Relaxed structures: ZrSe3

The amount of Pt in ZrSe3 was varied, by putting it in place of one Zr atom in cells of 32 and 16 atoms. In each cell the atoms and the lattice relaxed.

ZrSe3 (P21/m), relaxed in optB88-vdW (CP2K):
{"group": "P2_1/m", "cell": {"a": 5.518, "b": 3.788, "c": 9.594, "beta": 97.28}, "sites": [["Se", "2e", 0.0444, 0.75, 0.8252], ["Se", "2e", 0.2628, 0.25, 0.5547], ["Se", "2e", 0.3896, 0.25, 0.167], ["Zr", "2e", 0.2157, 0.75, 0.3434]]}

Pt substituting for Zr in ZrSe3 (P21/m), 12.5% Pt, relaxed in r2SCAN+rVV10 (our DFT code):
32
Lattice="-5.3383 7.6148 -0.0543 -5.3383 -7.6148 -0.0543 4.2286 0 9.6379" pbc="T T T"
Se -5.767 -2.337 1.282
Se -0.429 0.433 1.336
Se -3.376 0.91 1.545
Se -3.376 4.801 1.545
Se -5.75 1.082 1.63
Se -5.75 4.629 1.63
Se -3.696 -6.409 1.943
Se -3.696 -3.109 1.943
Zr -4.622 -0.884 3.212
Zr -4.418 2.856 3.169
Zr 0.716 -1.02 3.266
Pt -4.244 -4.759 3.735
Se -7.263 -0.922 4.229
Se -1.65 2.856 4.162
Se -1.925 -0.981 4.283
Se -1.852 -4.759 4.382
Se -4.554 1.015 5.206
Se -4.554 4.697 5.206
Se -4.547 -2.805 5.305
Se 0.791 0.902 5.359
Zr -1.876 0.983 6.216
Zr -1.876 4.728 6.216
Zr -1.898 -6.695 6.337
Zr -1.898 -2.824 6.337
Se -5.989 -1.022 7.725
Se -0.651 -0.882 7.779
Se -3.093 2.856 7.81
Se -3.09 -4.759 7.913
Se -0.75 2.856 7.895
Se -0.744 -4.759 7.971
Se 2.338 -1.01 8.032
Se -3.001 -0.894 7.978

Pt substituting for Zr in ZrSe3 (P21/m), 12.5% Pt, relaxed in rVV10 (our DFT code):
32
Lattice="-5.394 7.7067 -0.1338 -5.394 -7.7067 -0.1338 4.4148 0 9.7766" pbc="T T T"
Se -5.725 -2.339 1.162
Se -0.331 0.412 1.296
Se -3.272 0.939 1.5
Se -5.718 1.099 1.537
Se -5.718 4.681 1.537
Se -3.272 4.841 1.5
Se -9.004 1.206 1.72
Se -3.61 -3.132 1.854
Zr -4.574 -0.885 3.143
Zr -4.385 2.89 3.119
Zr -4.574 6.665 3.143
Pt -4.191 -4.817 3.679
Se -7.263 -0.935 4.155
Se -1.615 2.89 4.183
Se -1.869 -0.991 4.289
Se -1.767 -4.817 4.41
Se -4.54 1.019 5.186
Se -4.54 4.761 5.186
Se -4.532 -2.83 5.277
Se 0.862 0.904 5.411
Zr -1.852 0.997 6.261
Zr -1.852 4.783 6.261
Zr -1.867 -6.781 6.387
Zr -1.867 -2.853 6.387
Se -5.984 -1.043 7.691
Se -0.59 -0.884 7.824
Se -3.124 2.89 7.849
Se -3.12 -4.817 7.939
Se -3.014 -0.908 8.044
Se -0.724 2.89 7.97
Se -0.719 -4.817 8.065
Se 2.38 -1.019 8.178

Pt substituting for Zr in ZrSe3 (P21/m), 12.5% Pt, relaxed in optB88-vdW (CP2K):
32
Lattice="-5.4047 7.6715 -0.117 -5.4047 -7.6715 -0.117 4.3926 0 9.8059" pbc="T T T"
Se -5.764 -2.319 1.204
Se -0.359 0.401 1.321
Se -3.3 0.93 1.546
Se -3.3 4.824 1.546
Se -5.745 1.099 1.591
Se -5.745 4.655 1.591
Se -9.054 1.201 1.781
Se -3.649 -3.119 1.898
Zr -4.606 -0.882 3.189
Zr -4.407 2.877 3.168
Zr -4.606 6.636 3.189
Pt -4.229 -4.795 3.723
Se -7.294 -0.929 4.197
Se -1.626 2.877 4.21
Se -1.889 -0.988 4.314
Se -1.797 -4.795 4.429
Se -4.562 1.015 5.225
Se -4.562 4.739 5.225
Se -4.554 -2.815 5.316
Se 0.85 0.897 5.433
Zr -1.863 0.99 6.279
Zr -1.863 4.764 6.279
Zr -1.883 -6.748 6.403
Zr -1.883 -2.841 6.403
Se -6.012 -1.034 7.73
Se -0.607 -0.883 7.847
Se -3.126 2.877 7.873
Se -3.125 -4.795 7.968
Se -0.726 2.877 7.977
Se -0.723 -4.795 8.068
Se -3.031 -0.905 8.055
Se 2.374 -1.013 8.172

Pt substituting for Zr in ZrSe3 (P21/m), 25% Pt, relaxed in r2SCAN+rVV10 (our DFT code):
16
Lattice="-5.496 3.7516 0.0188 5.496 3.7516 -0.0188 1.2684 -3.7516 -9.4849" pbc="T T T"
Se 0.788 -2.901 -7.96
Se 0.788 1.025 -7.96
Se 3.074 0.784 -7.765
Se -2.422 1.091 -7.746
Zr 1.98 2.814 -6.277
Pt 2.6 -0.938 -6.027
Se -0.886 -0.938 -5.263
Se -0.629 2.814 -5.151
Se 1.968 0.853 -4.298
Se 1.968 4.775 -4.298
Zr -0.814 0.862 -3.266
Zr -0.814 4.765 -3.266
Se 0.477 2.814 -1.776
Se 0.402 6.565 -1.671
Se -1.871 2.814 -1.605
Se 3.537 2.814 -1.551

Pt substituting for Zr in ZrSe3 (P21/m), 25% Pt, relaxed in rVV10 (our DFT code):
16
Lattice="-5.5233 3.8016 -0.1418 5.5233 3.8016 0.1418 0.9972 -3.8016 -9.5716" pbc="T T T"
Se 0.72 -2.979 -8.112
Se 0.72 1.078 -8.112
Se -2.482 1.096 -7.918
Se 3.042 0.805 -7.776
Zr 1.885 2.851 -6.322
Pt 2.474 -0.95 -6.019
Se -1.003 -0.95 -5.351
Se -0.754 2.851 -5.213
Se 1.818 0.889 -4.284
Se 1.818 4.813 -4.284
Zr -0.997 0.872 -3.304
Zr -0.997 4.831 -3.304
Se 0.292 2.851 -1.785
Se 0.245 6.653 -1.719
Se -2.13 2.851 -1.633
Se 3.325 2.851 -1.434

Pt substituting for Zr in ZrSe3 (P21/m), 25% Pt, relaxed in optB88-vdW (CP2K):
16
Lattice="-5.5797 3.7774 -0.0386 5.5797 3.7774 0.0386 1.1883 -3.7774 -9.5898" pbc="T T T"
Se 0.773 -2.939 -8.058
Se 0.773 1.05 -8.058
Se -2.469 1.078 -7.878
Se 3.111 0.811 -7.84
Zr 1.979 2.833 -6.327
Pt 2.591 -0.944 -6.072
Se -0.94 -0.944 -5.337
Se -0.672 2.833 -5.215
Se 1.944 0.868 -4.316
Se 1.944 4.798 -4.316
Zr -0.895 0.868 -3.309
Zr -0.895 4.798 -3.309
Se 0.416 2.833 -1.796
Se 0.351 6.61 -1.716
Se -2 2.833 -1.64
Se 3.497 2.833 -1.532
